Crystal record: NaNi2 (Fd-3m)

This crystal was built from NaPt2 (Fd-3m) by replacing Pt by Ni.

Method
The DFT code relaxed the cell in PBEsol, with the DFT code's soft PAW datasets, plane waves to 420 eV, Gaussian smearing of 0.1 eV. A copy was also relaxed with the machine-learned potential PET-OMat-S and r2SCAN.

Computing times, on virtual CPUs of a shared Intel Xeon (Granite Rapids) server
Method | k-points | One run
PBEsol | 8×8×8 | 46 s on 1 CPU
r2SCAN | 8×8×8 | 86 s on 1 CPU
PET-OMat-S | n/a | under 1 s on 1 CPU
One run is the wall time to compute the 6-atom cell from scratch, at fixed geometry with those k-points, plus any analysis of its bands, orbitals and charges, which differs between methods.

The density of states is a broadened average over interpolated bands, and can be 20% or more from the value at the Fermi level itself. The spins were started parallel, and another order may lie lower.

Structure
The crystal is cubic (Fd-3m). Its primitive cell in fractional coordinates:
a, b, c = 4.859, 4.859, 4.859 Å; α, β, γ = 60°, 60°, 60°
Na 0 0 0
Na 0.25 0.25 0.25
Ni 0.625 0.625 0.625
Ni 0.125 0.625 0.625
Ni 0.625 0.125 0.625
Ni 0.625 0.625 0.125

Stability
At 0 K, PBEsol finds no imaginary vibration at the zone centre. In PBEsol it is unstable against its elements.

Properties
Property | PBEsol | PET-OMat-S | r2SCAN
Formation energy (eV/atom) | 0.320 | 0.244 | n/a
Spin moment per atom (μB) | 0.08 | n/a | 0.42
Volume per atom (Å³) | 13.52 | 14.07 | n/a
Bulk modulus (GPa) | 99 | 84 | n/a
Density of states at E_F (states/eV per atom) | 1.13 | n/a | 0.68
Shear modulus (GPa) | 57 | 50 | n/a
Debye temperature from elasticity (K) | 438 | 411 | n/a
Highest phonon at Γ (cm⁻¹) | 300 | 293 | n/a

It has no band gap in PBEsol, and the states at the Fermi level are mainly Ni d. With 11×11×11 k-points in place of 8×8×8, PBEsol gives a spin moment per atom of 0.00 μB and a density of states at E_F of 1.00 states/eV per atom.